Relaxed structures: BaPCl

Films of BaPCl with (010) faces were cut to different thicknesses. Each has the bulk's composition, and bare surfaces. Indices refer to the conventional cell of the ordered crystal (Cc). The in-plane lattice was held at the bulk's, and all atoms relaxed.

The (010) surface of BaPCl (Cc), 4.7 Å film, relaxed in PBEsol (VASP):
12
Lattice="9.1905 -0.0005 0 -4.277 8.1231 0 0 0 16.4654" pbc="T T F"
Cl -2.796 5.928 6.69
Cl 2.21 1.856 6.921
P 6.541 2.138 7.349
P 2.182 6.138 7.602
Ba 8.948 0.118 7.906
Ba -0.207 4.13 7.993
Ba 4.389 4.129 8.473
Ba 4.353 0.118 8.559
P -2.414 6.139 8.864
P 1.946 2.138 9.116
Cl 6.805 1.855 9.544
Cl 1.8 5.927 9.776
